Relaxed structures from a DFT study of Na on Zr's site in ZrO2 (P21/c)

They can include metastable forms and reference structures, such as a clean host or a free molecule. Learned potentials proposed many of the starting structures, and made any amorphous part.

A periodic cell (NaO96Zr47, charge -2, atomic moments summing to 0.8 μB), relaxed in r2SCAN:
144
Lattice="-4.2916 10.4506 -5.2504 -4.2916 -10.4506 -5.2504 -6.8758 0 10.5295" pbc="T T T"
Na -7.743 0.124 -8.945
O -8.888 -1.456 -7.715
O -6.933 -4.372 -7.065
O -6.914 0.894 -6.884
Zr -10.311 -0.205 -6.798
Zr -8.129 -2.839 -6.37
Zr -8.124 2.356 -6.361
O -6.373 -1.786 -6.093
O -6.382 3.508 -6.047
O -4.601 -9.089 -5.482
O -4.532 -3.972 -5.365
O -4.508 1.271 -5.356
O -4.54 6.446 -5.368
O -9.697 1.253 -5.301
O -9.189 -1.268 -5.116
O -7.362 -3.486 -4.414
O -7.358 6.958 -4.44
O -7.399 1.792 -4.35
Zr -5.629 -2.394 -4.162
Zr -5.631 2.817 -4.151
Zr -5.606 8.081 -4.157
Zr -5.578 -7.694 -4.136
Zr -10.762 -2.383 -4.145
Zr -8.517 -5.025 -3.723
Zr -3.4 -5.009 -3.735
Zr -8.546 0.221 -3.711
Zr -3.39 0.207 -3.737
Zr -8.53 5.443 -3.73
Zr -3.389 5.437 -3.743
O -6.802 -0.859 -3.457
O -6.79 -6.114 -3.442
O -11.941 -0.846 -3.425
O -6.8 4.363 -3.438
O -4.965 6.511 -2.758
O -10.103 -3.885 -2.737
O -4.963 -3.887 -2.748
O -10.123 1.344 -2.698
O -4.974 1.324 -2.741
O -5.116 -9.03 -2.627
O -4.44 -6.55 -2.52
O -9.63 -1.352 -2.499
O -4.489 -1.354 -2.519
O -9.629 3.874 -2.501
O -4.478 3.854 -2.52
O -7.787 -4.382 -1.79
O -2.615 -4.346 -1.831
O -7.803 0.835 -1.765
O -2.646 0.87 -1.824
O -7.789 6.083 -1.788
O -12.948 0.86 -1.723
Zr -6.043 -5.466 -1.531
Zr -11.206 -0.23 -1.49
Zr -6.05 -0.226 -1.523
Zr -6.042 5.004 -1.531
Zr -8.968 -2.843 -1.099
Zr -3.814 -2.836 -1.102
Zr -8.959 2.387 -1.091
Zr -3.805 2.385 -1.102
Zr -8.952 7.626 -1.092
O -7.23 -6.987 -0.81
O -12.365 -1.781 -0.829
O -7.226 -1.771 -0.834
O -2.164 -1.693 -0.814
O -7.225 3.459 -0.83
O -2.103 3.504 -0.822
O -7.24 8.709 -0.797
O -10.521 -3.978 -0.109
O -5.398 -3.961 -0.117
O -10.557 1.272 -0.079
O -5.401 1.265 -0.115
O -10.533 6.496 -0.1
O -5.398 6.492 -0.113
O -10.056 -6.499 0.131
O -4.922 -6.485 0.123
O -10.041 -1.267 0.115
O -4.924 -1.268 0.114
O -10.021 3.977 0.125
O -4.913 3.958 0.115
O -8.22 -3.473 0.835
O -3.082 1.745 0.824
O -8.233 1.759 0.844
O -8.215 6.991 0.846
O -8.227 -8.689 0.862
O -13.386 -3.471 0.853
O -13.356 1.837 0.884
Zr -6.477 -7.625 1.118
Zr -11.643 -2.367 1.134
Zr -6.478 -2.403 1.102
Zr -6.484 2.826 1.105
Zr -11.531 2.872 1.118
Zr -9.403 -5 1.538
Zr -4.25 0.215 1.529
Zr -9.405 0.196 1.558
Zr -9.379 5.473 1.556
O -7.659 -6.078 1.807
O -7.641 -0.853 1.795
O -2.543 -0.868 1.801
O -12.635 -0.816 1.804
O -12.836 4.289 1.823
O -7.65 4.37 1.802
O -10.978 -3.881 2.536
O -5.812 -3.882 2.512
O -5.836 1.346 2.512
O -10.941 1.379 2.544
O -10.977 6.582 2.532
O -5.34 -1.357 2.744
O -5.335 3.869 2.748
O -10.469 9.119 2.722
O -10.494 -6.569 2.754
O -10.378 -1.356 2.771
O -10.476 3.902 2.758
O -8.643 -4.349 3.452
O -3.541 0.835 3.473
O -8.629 0.862 3.467
O -8.649 6.076 3.472
Zr -6.914 -5.437 3.732
Zr -12.145 -0.204 3.7
Zr -6.904 -0.221 3.733
Zr -6.911 5.009 3.737
Zr -12.084 -5.451 3.753
Zr -12.07 4.99 3.765
Zr -9.866 -8.054 4.144
Zr -9.836 -2.823 4.168
Zr -9.828 2.379 4.181
Zr -4.669 2.385 4.157
Zr -9.858 7.652 4.189
O -8.075 -6.955 4.442
O -8.078 -1.752 4.446
O -8.084 3.471 4.439
O -6.242 1.26 5.138
O -11.005 9.079 5.273
O -10.896 -6.501 5.387
O -10.928 -1.283 5.391
O -5.757 -1.263 5.371
O -10.906 3.936 5.383
O -9.062 -3.504 6.088
O -9.056 1.724 6.085
Zr -7.343 -2.389 6.367
Zr -7.337 2.829 6.359
Zr -5.102 0.207 6.782
O -8.528 -0.881 7.08
O -8.521 4.347 7.07
O -6.656 1.342 7.743
Zr -7.756 -0.215 9.026

A periodic cell (NaO48Zr23, charge +1), relaxed in HSE06:
72
Lattice="6.0144 -5.2253 -5.2696 6.0144 5.2253 -5.2696 3.4302 0 10.5104" pbc="T T T"
Na 12.31 0.096 -9.109
O 8.494 0.846 -7.048
Zr 10.205 -0.285 -6.799
Zr 7.328 2.427 -6.347
O 9.025 -1.804 -5.943
O 10.917 1.25 -5.325
O 6.137 3.795 -5.297
O 11.448 -1.26 -5.15
O 6.267 -1.321 -5.14
O 8.092 1.832 -4.366
Zr 9.922 2.648 -4.26
O 8.29 -3.626 -4.196
Zr 9.984 -2.329 -4.119
Zr 6.941 0.187 -3.745
Zr 12.152 0.198 -3.74
O 8.703 -0.869 -3.448
O 5.372 1.272 -2.772
O 10.575 1.309 -2.743
O 5.183 -3.765 -2.576
O 5.873 -1.308 -2.551
O 11.023 -1.325 -2.512
O 5.659 3.742 -2.45
O 7.867 -4.315 -2.025
O 12.931 0.96 -1.941
O 2.544 0.899 -1.813
O 7.707 0.873 -1.841
Zr 4.26 -0.213 -1.534
Zr 9.405 -0.231 -1.538
Zr 6.417 -2.782 -1.153
Zr 6.51 2.375 -1.154
O 8.211 -1.753 -0.858
O 8.244 3.555 -0.918
O 3.029 -1.646 -0.658
O 4.964 1.252 -0.115
O 10.097 1.271 -0.146
O 5.444 -1.328 0.056
O 10.501 -1.284 0.124
O 7.337 -3.659 0.57
O 12.431 1.651 0.732
O 7.295 1.716 0.758
Zr 8.953 -2.421 1.041
Zr 9.006 2.803 1.067
Zr 6.108 0.238 1.494
Zr 11.209 0.205 1.528
O 7.72 -0.989 1.824
O 7.805 4.274 1.827
O 12.878 -0.938 1.857
O 2.24 0.5 1.921
O 9.685 -3.906 2.432
O 9.629 1.332 2.473
O 4.583 1.37 2.529
O 4.718 -1.333 2.606
O 10.072 -1.379 2.739
O 10.153 3.866 2.69
O 6.864 0.893 3.377
Zr 8.539 -0.245 3.734
Zr 8.588 4.979 3.707
Zr 3.543 -0.198 3.846
Zr 10.708 -2.841 4.088
Zr 5.676 -2.887 4.158
Zr 5.689 2.406 4.16
O 7.286 -1.663 4.489
O 7.252 3.597 4.489
O 9.161 -3.863 4.986
O 9.256 1.196 5.126
O 4.125 1.256 5.144
O 4.575 -1.278 5.351
O 6.452 1.659 6.019
Zr 8.121 2.8 6.35
Zr 8.137 -2.434 6.363
Zr 5.256 0.2 6.807
O 6.915 -0.965 7.154

A periodic cell (NaO48Zr23, charge -1), relaxed in HSE06:
72
Lattice="6.0144 -5.2253 -5.2696 6.0144 5.2253 -5.2696 3.4302 0 10.5104" pbc="T T T"
O 8.474 0.805 -7.068
Zr 10.229 -0.245 -6.785
Zr 7.321 2.406 -6.374
O 8.982 -1.875 -5.908
O 10.949 1.244 -5.368
O 6.136 3.806 -5.301
O 6.294 -1.301 -5.155
O 11.377 -1.269 -5.12
O 8.082 1.75 -4.489
Zr 9.816 2.829 -4.183
Zr 4.756 -2.463 -4.144
Zr 9.861 -2.362 -4.062
Zr 6.922 0.229 -3.762
Zr 12.088 0.234 -3.766
O 8.053 -3.382 -3.518
O 8.706 -0.763 -3.454
O 5.34 1.299 -2.774
O 10.546 1.365 -2.762
O 5.211 -3.834 -2.616
O 5.832 -1.314 -2.547
O 10.959 -1.332 -2.505
O 5.654 3.777 -2.443
O 7.973 -3.95 -2.173
O 7.695 0.969 -1.875
O 12.91 0.977 -1.949
O 2.486 0.875 -1.793
Zr 4.214 -0.219 -1.556
Zr 9.376 -0.174 -1.541
Zr 14.581 -0.235 -1.55
Zr 6.409 -2.813 -1.174
Zr 6.447 2.397 -1.125
O 3.062 -1.758 -0.837
O 8.144 -1.622 -0.811
O 8.136 3.631 -0.793
O 10.094 1.296 -0.155
O 4.902 1.264 -0.121
O 5.394 -1.29 0.076
O 10.497 -1.264 0.106
O 7.344 -3.663 0.549
O 7.285 1.692 0.741
O 12.455 1.66 0.758
Zr 8.947 -2.405 0.992
Zr 8.963 2.857 1.059
Na 0.818 0.022 1.488
Zr 6.093 0.212 1.488
Zr 11.212 0.225 1.51
O 7.746 -0.968 1.827
O 2.779 -0.951 1.875
O 12.839 -0.964 1.884
O 7.736 4.266 1.873
O 9.653 -3.892 2.391
O 4.598 1.344 2.488
O 9.638 1.352 2.464
O 10.066 -1.359 2.702
O 10.114 3.893 2.678
O 5.07 -1.325 2.772
O 6.891 0.936 3.379
Zr 3.449 -0.268 3.632
Zr 8.525 -0.231 3.724
Zr 10.68 -2.802 4.016
Zr 5.679 -2.838 4.149
Zr 5.655 2.389 4.154
O 7.352 -1.691 4.495
O 7.223 3.628 4.515
O 9.237 -3.87 5.001
O 9.2 1.211 5.119
O 4.098 1.269 5.078
O 4.527 -1.282 5.347
O 6.414 1.687 6.027
Zr 8.109 2.854 6.35
Zr 5.218 0.194 6.745
O 6.917 -0.925 7.081

A periodic cell (NaO48Zr23, charge -2, net moment 1 μB), relaxed in HSE06:
72
Lattice="6.0144 -5.2253 -5.2696 6.0144 5.2253 -5.2696 3.4302 0 10.5104" pbc="T T T"
O 8.493 0.856 -7.101
Zr 10.275 -0.197 -6.835
Zr 7.322 -2.819 -6.416
Zr 7.328 2.411 -6.359
O 9.071 -1.699 -6.058
O 10.968 1.236 -5.362
O 6.158 3.833 -5.271
O 6.29 -1.302 -5.144
O 11.447 -1.258 -5.13
O 8.169 -3.48 -4.476
O 8.11 1.708 -4.476
Zr 9.936 -2.322 -4.186
Zr 9.834 2.851 -4.165
Zr 6.917 0.206 -3.762
Zr 12.094 0.262 -3.729
O 8.626 -0.959 -3.428
O 5.362 1.279 -2.787
O 10.498 1.352 -2.752
O 5.197 -3.81 -2.66
O 5.852 -1.339 -2.531
O 10.975 -1.315 -2.517
O 5.675 3.756 -2.457
O 7.697 0.894 -1.866
O 2.531 0.889 -1.788
O 12.837 0.913 -1.844
O 7.732 -4.268 -1.708
Zr 4.253 -0.246 -1.548
Zr 9.396 -0.216 -1.533
Zr 14.581 -0.216 -1.524
Zr 6.479 -2.877 -1.14
Zr 6.48 2.378 -1.138
O 3.064 -1.752 -0.823
O 8.201 -1.684 -0.793
O 8.189 3.494 -0.814
O 4.909 1.282 -0.143
O 10.066 1.284 -0.14
O 5.382 -1.249 0.097
O 10.53 -1.246 0.106
O 7.238 -3.447 0.838
O 7.242 1.725 0.787
O 12.392 1.744 0.781
Zr 8.97 -2.381 1.064
Zr 8.957 2.854 1.074
Zr 6.058 0.211 1.522
Zr 11.211 0.25 1.514
Na 0.841 0.093 1.552
O 7.797 -0.861 1.812
O 12.898 -0.874 1.785
O 7.783 4.349 1.832
O 2.772 -0.927 1.857
O 9.68 -3.88 2.442
O 4.527 1.379 2.484
O 9.624 1.374 2.485
O 10.091 -1.343 2.727
O 10.128 3.901 2.702
O 5.073 -1.337 2.754
O 6.841 0.915 3.414
Zr 3.321 -0.207 3.667
Zr 8.527 -0.225 3.723
Zr 5.636 -2.809 4.148
Zr 5.636 2.392 4.16
O 7.34 -1.686 4.464
O 7.267 3.562 4.463
O 9.153 -3.858 4.996
O 9.207 1.214 5.121
O 4.089 1.293 5.125
O 4.505 -1.255 5.365
O 6.409 1.712 6.052
Zr 8.119 2.86 6.345
Zr 8.163 -2.459 6.361
Zr 5.212 0.205 6.759
O 6.93 -0.902 7.084

A periodic cell (NaO48Zr23, charge -3), relaxed in HSE06:
72
Lattice="6.0144 -5.2253 -5.2696 6.0144 5.2253 -5.2696 3.4302 0 10.5104" pbc="T T T"
O 8.496 0.851 -7.084
Zr 10.304 -0.197 -6.839
Zr 7.33 2.417 -6.362
Zr 7.375 -2.869 -6.318
O 9.09 -1.703 -6.117
O 10.956 1.236 -5.356
O 6.171 3.855 -5.281
O 6.256 -1.259 -5.145
O 11.42 -1.27 -5.14
O 8.124 -3.368 -4.506
O 8.095 1.742 -4.466
Zr 4.74 -2.469 -4.152
Zr 9.78 -2.399 -4.209
Zr 9.838 2.854 -4.158
Zr 6.917 0.221 -3.751
Zr 12.061 0.219 -3.734
O 8.664 -0.834 -3.448
O 5.35 1.298 -2.784
O 5.21 -3.802 -2.65
O 10.49 1.354 -2.745
O 5.865 -1.336 -2.526
O 10.957 -1.329 -2.504
O 5.699 3.77 -2.472
O 2.547 0.862 -1.847
O 7.672 0.888 -1.83
O 12.808 0.87 -1.831
O 7.717 -4.312 -1.664
Zr 4.26 -0.248 -1.557
Zr 9.39 -0.217 -1.534
Zr 14.579 -0.209 -1.529
Zr 6.49 -2.883 -1.13
Zr 6.458 2.396 -1.12
O 3.075 -1.757 -0.832
O 8.216 -1.716 -0.806
O 8.199 3.469 -0.81
O 4.922 1.258 -0.147
O 10.063 1.273 -0.129
O 5.39 -1.263 0.1
O 10.533 -1.258 0.118
O 7.239 1.734 0.809
O 12.377 1.752 0.799
O 7.221 -3.448 0.868
Zr 8.973 -2.4 1.09
Zr 8.962 2.846 1.076
Na 0.899 0.158 1.537
Zr 6.053 0.213 1.523
Zr 11.211 0.229 1.528
O 7.805 -0.856 1.801
O 12.917 -0.858 1.765
O 7.782 4.351 1.814
O 2.781 -0.934 1.866
O 9.669 -3.906 2.453
O 4.511 1.353 2.489
O 9.623 1.362 2.494
O 10.093 -1.357 2.739
O 10.13 3.886 2.688
O 5.081 -1.352 2.752
O 6.831 0.895 3.422
Zr 3.323 -0.218 3.669
Zr 8.541 -0.237 3.725
Zr 5.625 2.394 4.147
Zr 5.64 -2.822 4.153
O 7.341 -1.711 4.445
O 7.282 3.534 4.436
O 9.101 -3.865 5.002
O 9.205 1.237 5.117
O 4.087 1.286 5.132
O 4.51 -1.262 5.355
O 6.412 1.727 6.043
Zr 8.137 2.874 6.33
Zr 5.223 0.215 6.755
O 6.944 -0.903 7.058

A periodic cell (NaO48Zr23, charge -2, net moment 1 μB), relaxed in HSE06:
72
Lattice="6.0144 -5.2253 -5.2696 6.0144 5.2253 -5.2696 3.4302 0 10.5104" pbc="T T T"
O 8.489 0.842 -7.07
Zr 10.299 -0.214 -6.855
Zr 7.316 2.418 -6.373
Zr 7.37 -2.859 -6.313
O 9.095 -1.717 -6.125
O 10.952 1.231 -5.359
O 6.183 3.863 -5.273
O 11.426 -1.268 -5.154
O 6.23 -1.259 -5.15
O 8.113 -3.354 -4.489
O 8.078 1.8 -4.424
Zr 9.892 2.716 -4.253
Zr 9.779 -2.391 -4.206
Zr 6.906 0.211 -3.745
Zr 12.085 0.191 -3.727
O 8.675 -0.805 -3.469
O 5.347 1.296 -2.775
O 10.51 1.344 -2.753
O 5.205 -3.793 -2.642
O 5.876 -1.337 -2.539
O 10.966 -1.317 -2.504
O 5.715 3.767 -2.486
O 2.54 0.847 -1.818
O 7.661 0.867 -1.817
O 12.809 0.866 -1.823
O 7.692 -4.367 -1.658
Zr 4.266 -0.251 -1.552
Zr 9.386 -0.218 -1.537
Zr 14.588 -0.202 -1.528
Zr 6.502 -2.869 -1.142
Zr 6.465 2.395 -1.12
O 3.08 -1.782 -0.835
O 8.237 -1.749 -0.83
O 8.223 3.466 -0.843
O 4.92 1.253 -0.135
O 10.057 1.271 -0.13
O 5.409 -1.284 0.08
O 10.524 -1.259 0.126
O 7.228 1.747 0.815
O 12.362 1.745 0.792
O 7.213 -3.453 0.859
Zr 8.956 -2.392 1.107
Zr 8.964 2.833 1.077
Na 0.891 0.161 1.537
Zr 6.027 0.238 1.513
Zr 11.201 0.216 1.539
O 7.759 -0.863 1.8
O 12.922 -0.857 1.762
O 3.01 -0.815 1.809
O 7.803 4.358 1.799
O 9.671 -3.9 2.467
O 4.499 1.383 2.523
O 9.61 1.356 2.493
O 4.91 -1.327 2.706
O 10.069 -1.349 2.741
O 10.129 3.878 2.695
O 6.8 0.884 3.422
Zr 8.518 -0.233 3.724
Zr 3.342 -0.145 3.804
Zr 5.629 -2.846 4.169
Zr 5.632 2.415 4.154
O 7.298 -1.707 4.427
O 7.301 3.526 4.428
O 9.095 -3.863 5.011
O 9.21 1.238 5.121
O 4.077 1.296 5.162
O 4.516 -1.251 5.372
O 6.407 1.73 6.049
Zr 8.14 2.862 6.329
Zr 8.159 -2.471 6.356
Zr 5.24 0.218 6.786
O 6.948 -0.904 7.07

A periodic cell (NaO48Zr23, net moment 1 μB), relaxed in HSE06:
72
Lattice="6.0144 -5.2253 -5.2696 6.0144 5.2253 -5.2696 3.4302 0 10.5104" pbc="T T T"
O 8.48 0.814 -7.078
Zr 10.227 -0.234 -6.807
Zr 7.315 2.4 -6.378
O 8.996 -1.87 -5.909
O 10.904 1.256 -5.33
O 6.13 3.793 -5.306
O 6.298 -1.313 -5.155
O 11.41 -1.248 -5.138
O 8.071 1.741 -4.472
Zr 9.77 2.837 -4.153
Zr 4.754 -2.462 -4.145
Zr 9.98 -2.327 -4.129
Zr 6.913 0.208 -3.768
Zr 12.098 0.254 -3.747
O 7.987 -3.317 -3.398
O 8.686 -0.865 -3.445
O 5.35 1.29 -2.783
O 10.534 1.359 -2.741
O 5.241 -3.842 -2.586
O 5.813 -1.314 -2.545
O 10.989 -1.317 -2.523
O 5.655 3.771 -2.454
O 7.979 -3.86 -2.205
O 12.93 0.987 -1.954
O 7.708 0.939 -1.885
O 2.489 0.885 -1.803
Zr 4.197 -0.207 -1.568
Zr 14.59 -0.24 -1.552
Zr 9.382 -0.202 -1.546
Zr 6.483 2.39 -1.157
Zr 6.305 -2.76 -1.092
O 3.051 -1.748 -0.815
O 8.127 -1.664 -0.824
O 8.169 3.625 -0.81
O 4.915 1.284 -0.14
O 10.102 1.276 -0.143
O 5.367 -1.278 0.092
O 10.482 -1.282 0.089
O 7.327 -3.665 0.54
O 7.281 1.701 0.733
O 12.474 1.641 0.756
Zr 8.937 -2.412 0.991
Zr 8.964 2.852 1.064
Na 0.78 -0.021 1.465
Zr 6.105 0.227 1.486
Zr 11.203 0.22 1.507
O 7.739 -0.966 1.814
O 12.836 -0.971 1.883
O 2.773 -0.887 1.896
O 7.748 4.273 1.869
O 9.655 -3.887 2.386
O 4.579 1.358 2.466
O 9.633 1.356 2.465
O 10.057 -1.344 2.689
O 10.119 3.895 2.679
O 5.08 -1.342 2.777
O 6.874 0.931 3.371
Zr 3.531 -0.301 3.669
Zr 8.517 -0.231 3.721
Zr 10.682 -2.782 3.991
Zr 5.659 2.4 4.15
Zr 5.687 -2.86 4.162
O 7.36 -1.697 4.503
O 7.218 3.634 4.513
O 9.285 -3.877 5.018
O 9.2 1.195 5.115
O 4.086 1.251 5.06
O 4.545 -1.296 5.351
O 6.408 1.683 6.016
Zr 8.1 2.84 6.344
Zr 5.215 0.194 6.744
O 6.908 -0.931 7.085

A periodic cell (NaO48Zr23, charge +1), relaxed in DD-RSH-CAM:
72
Lattice="6.0144 -5.2253 -5.2696 6.0144 5.2253 -5.2696 3.4302 0 10.5104" pbc="T T T"
Na 12.325 0.081 -9.115
O 8.508 0.856 -7.073
Zr 10.204 -0.288 -6.802
Zr 7.329 2.421 -6.346
O 9.016 -1.791 -5.929
O 10.931 1.254 -5.333
O 6.127 3.78 -5.295
O 6.253 -1.331 -5.13
O 11.434 -1.26 -5.14
O 8.109 1.799 -4.402
Zr 9.925 2.637 -4.266
O 8.302 -3.636 -4.196
Zr 9.976 -2.325 -4.114
Zr 6.938 0.185 -3.744
Zr 12.16 0.195 -3.743
O 8.688 -0.887 -3.423
O 5.381 1.272 -2.782
O 10.592 1.305 -2.753
O 5.207 -3.771 -2.583
O 5.856 -1.302 -2.538
O 11.004 -1.327 -2.502
O 5.647 3.74 -2.445
O 7.914 -4.247 -2.034
O 7.72 0.901 -1.867
O 12.934 0.963 -1.949
O 2.55 0.91 -1.827
Zr 4.247 -0.213 -1.535
Zr 9.395 -0.229 -1.537
Zr 6.418 -2.776 -1.155
Zr 6.508 2.375 -1.158
O 8.229 3.579 -0.907
O 8.194 -1.725 -0.828
O 3.018 -1.635 -0.643
O 10.108 1.275 -0.155
O 4.982 1.25 -0.128
O 5.43 -1.334 0.059
O 10.487 -1.283 0.132
O 7.341 -3.66 0.569
O 12.441 1.639 0.718
O 7.307 1.702 0.738
Zr 8.947 -2.416 1.047
Zr 9.003 2.803 1.065
Zr 6.112 0.242 1.489
Zr 11.214 0.206 1.525
O 7.707 -0.999 1.844
O 7.798 4.26 1.843
O 12.868 -0.954 1.872
O 2.229 0.528 1.948
O 9.698 -3.904 2.425
O 9.645 1.335 2.463
O 4.603 1.369 2.515
O 4.695 -1.336 2.608
O 10.14 3.871 2.694
O 10.06 -1.377 2.751
O 6.876 0.903 3.36
Zr 8.531 -0.251 3.736
Zr 8.581 4.974 3.713
Zr 3.538 -0.198 3.849
Zr 10.708 -2.84 4.087
Zr 5.681 -2.892 4.159
Zr 5.692 2.402 4.156
O 7.278 -1.66 4.503
O 7.238 3.606 4.504
O 9.179 -3.875 4.985
O 9.269 1.184 5.117
O 4.136 1.259 5.137
O 4.557 -1.275 5.357
O 6.462 1.644 6.004
Zr 8.138 -2.44 6.367
Zr 8.112 2.8 6.351
Zr 5.258 0.201 6.808
O 6.907 -0.979 7.165

A periodic cell (NaO48Zr23, charge -1), relaxed in DD-RSH-CAM:
72
Lattice="6.0144 -5.2253 -5.2696 6.0144 5.2253 -5.2696 3.4302 0 10.5104" pbc="T T T"
O 8.495 0.832 -7.096
Zr 10.225 -0.243 -6.783
Zr 7.319 2.406 -6.374
O 8.973 -1.862 -5.891
O 10.965 1.244 -5.377
O 6.12 3.798 -5.294
O 6.274 -1.306 -5.144
O 11.362 -1.264 -5.108
O 8.101 1.717 -4.519
Zr 9.81 2.824 -4.185
Zr 4.75 -2.462 -4.145
Zr 9.855 -2.357 -4.055
Zr 6.922 0.23 -3.765
Zr 12.093 0.238 -3.771
O 8.082 -3.424 -3.53
O 8.685 -0.788 -3.425
O 5.355 1.296 -2.788
O 10.559 1.364 -2.775
O 5.227 -3.834 -2.621
O 5.821 -1.315 -2.541
O 10.939 -1.336 -2.496
O 5.635 3.775 -2.432
O 7.99 -3.934 -2.184
O 12.918 0.99 -1.967
O 7.705 0.986 -1.895
O 2.501 0.893 -1.817
Zr 4.211 -0.223 -1.558
Zr 9.371 -0.174 -1.538
Zr 14.57 -0.238 -1.545
Zr 6.413 -2.81 -1.176
Zr 6.455 2.396 -1.124
O 3.041 -1.729 -0.81
O 8.135 -1.608 -0.791
O 8.13 3.642 -0.769
O 10.11 1.301 -0.168
O 4.923 1.259 -0.135
O 5.38 -1.295 0.084
O 10.481 -1.259 0.118
O 7.348 -3.665 0.541
O 12.468 1.645 0.734
O 7.296 1.679 0.726
Zr 8.945 -2.401 0.995
Zr 8.957 2.862 1.062
Na 0.824 0.013 1.491
Zr 6.101 0.214 1.486
Zr 11.218 0.232 1.507
O 7.74 -0.977 1.843
O 2.754 -0.997 1.914
O 12.83 -0.974 1.899
O 7.726 4.259 1.89
O 9.673 -3.885 2.38
O 4.613 1.341 2.476
O 9.655 1.359 2.451
O 10.056 -1.352 2.717
O 10.098 3.902 2.687
O 5.064 -1.32 2.781
O 6.903 0.951 3.36
Zr 3.447 -0.273 3.637
Zr 8.518 -0.231 3.727
Zr 10.682 -2.798 4.012
Zr 5.685 -2.836 4.143
Zr 5.658 2.387 4.148
O 7.34 -1.674 4.511
O 7.207 3.643 4.533
O 9.244 -3.871 4.988
O 9.218 1.205 5.105
O 4.112 1.273 5.066
O 4.511 -1.279 5.358
O 6.431 1.669 6.005
Zr 8.097 2.854 6.352
Zr 5.219 0.198 6.742
O 6.906 -0.941 7.099

A periodic cell (NaO48Zr23, charge -2, net moment 1 μB), relaxed in DD-RSH-CAM:
72
Lattice="6.0144 -5.2253 -5.2696 6.0144 5.2253 -5.2696 3.4302 0 10.5104" pbc="T T T"
O 8.503 0.874 -7.116
Zr 10.271 -0.193 -6.84
Zr 7.33 2.414 -6.361
O 9.064 -1.687 -6.038
O 10.981 1.237 -5.372
O 6.143 3.829 -5.269
O 6.278 -1.302 -5.133
O 11.431 -1.258 -5.121
O 8.169 -3.49 -4.489
O 8.119 1.694 -4.497
Zr 9.935 -2.316 -4.179
Zr 9.83 2.85 -4.164
Zr 6.922 0.209 -3.758
Zr 12.099 0.262 -3.73
O 8.623 -0.959 -3.415
O 5.374 1.279 -2.793
O 10.513 1.352 -2.762
O 5.212 -3.809 -2.664
O 5.843 -1.341 -2.525
O 10.962 -1.311 -2.509
O 5.656 3.75 -2.446
O 7.708 0.91 -1.881
O 12.846 0.924 -1.862
O 2.541 0.902 -1.808
O 7.747 -4.252 -1.723
Zr 4.251 -0.25 -1.553
Zr 9.392 -0.215 -1.531
Zr 14.574 -0.217 -1.521
Zr 6.489 -2.877 -1.138
Zr 6.484 2.378 -1.136
O 3.053 -1.735 -0.805
O 8.192 -1.668 -0.779
O 8.177 3.51 -0.79
O 4.916 1.284 -0.153
O 10.081 1.286 -0.149
O 5.365 -1.249 0.106
O 10.517 -1.246 0.115
O 7.25 -3.464 0.822
O 7.251 1.709 0.771
O 12.404 1.727 0.764
Zr 8.965 -2.38 1.062
Zr 8.952 2.852 1.078
Zr 6.063 0.209 1.521
Zr 11.217 0.25 1.512
Na 0.853 0.083 1.563
O 7.786 -0.878 1.831
O 12.887 -0.889 1.802
O 7.773 4.334 1.849
O 2.764 -0.956 1.885
O 9.693 -3.88 2.431
O 4.539 1.379 2.47
O 9.637 1.369 2.477
O 10.077 -1.34 2.735
O 10.112 3.904 2.708
O 5.065 -1.332 2.765
O 6.848 0.927 3.398
Zr 3.315 -0.209 3.669
Zr 8.522 -0.225 3.725
Zr 5.643 -2.808 4.148
Zr 10.756 -2.817 4.084
Zr 5.637 2.393 4.156
O 7.332 -1.674 4.481
O 7.254 3.573 4.478
O 9.16 -3.847 4.98
O 9.223 1.215 5.112
O 4.105 1.293 5.116
O 4.493 -1.26 5.375
O 6.421 1.697 6.031
Zr 8.114 2.861 6.343
Zr 8.154 -2.462 6.363
Zr 5.217 0.207 6.757
O 6.92 -0.915 7.098

A periodic cell (NaO48Zr23, charge -3), relaxed in DD-RSH-CAM:
72
Lattice="6.0144 -5.2253 -5.2696 6.0144 5.2253 -5.2696 3.4302 0 10.5104" pbc="T T T"
O 8.513 0.883 -7.117
Zr 10.295 -0.194 -6.837
Zr 7.331 2.411 -6.366
Zr 7.382 -2.864 -6.324
O 9.072 -1.662 -6.087
O 10.981 1.234 -5.371
O 6.146 3.84 -5.277
O 6.24 -1.266 -5.127
O 11.41 -1.271 -5.129
O 8.155 -3.389 -4.546
O 8.111 1.713 -4.496
Zr 9.782 -2.387 -4.21
Zr 9.837 2.846 -4.159
Zr 6.921 0.221 -3.752
Zr 12.068 0.222 -3.734
O 8.643 -0.865 -3.417
O 5.367 1.293 -2.798
O 10.509 1.35 -2.76
O 5.224 -3.801 -2.656
O 5.849 -1.333 -2.512
O 10.944 -1.325 -2.486
O 5.674 3.76 -2.457
O 2.563 0.889 -1.874
O 7.691 0.917 -1.86
O 12.825 0.9 -1.858
O 7.746 -4.273 -1.696
Zr 4.254 -0.252 -1.556
Zr 9.387 -0.217 -1.531
Zr 14.57 -0.212 -1.532
Zr 6.499 -2.881 -1.128
Zr 6.464 2.388 -1.119
O 3.053 -1.729 -0.802
O 8.2 -1.685 -0.777
O 8.175 3.501 -0.78
O 4.938 1.259 -0.162
O 10.08 1.28 -0.146
O 5.367 -1.261 0.117
O 10.515 -1.258 0.134
O 7.244 -3.478 0.839
O 7.258 1.704 0.781
O 12.397 1.722 0.77
Zr 8.969 -2.395 1.094
Zr 8.956 2.848 1.079
Na 0.91 0.154 1.529
Zr 6.06 0.215 1.523
Zr 11.213 0.235 1.524
O 7.784 -0.886 1.833
O 12.902 -0.879 1.789
O 7.763 4.322 1.842
O 2.763 -0.983 1.906
O 9.685 -3.909 2.438
O 4.525 1.351 2.473
O 9.637 1.36 2.478
O 10.111 3.89 2.704
O 5.066 -1.345 2.765
O 10.076 -1.349 2.752
O 6.847 0.921 3.396
Zr 3.321 -0.22 3.676
Zr 8.534 -0.242 3.729
Zr 5.645 -2.821 4.15
Zr 5.631 2.391 4.144
O 7.325 -1.686 4.472
O 7.26 3.564 4.467
O 9.114 -3.857 4.984
O 9.224 1.234 5.103
O 4.105 1.292 5.121
O 4.494 -1.267 5.373
O 6.426 1.697 6.014
Zr 8.122 2.868 6.332
Zr 8.162 -2.466 6.361
Zr 5.226 0.216 6.754
O 6.925 -0.93 7.089
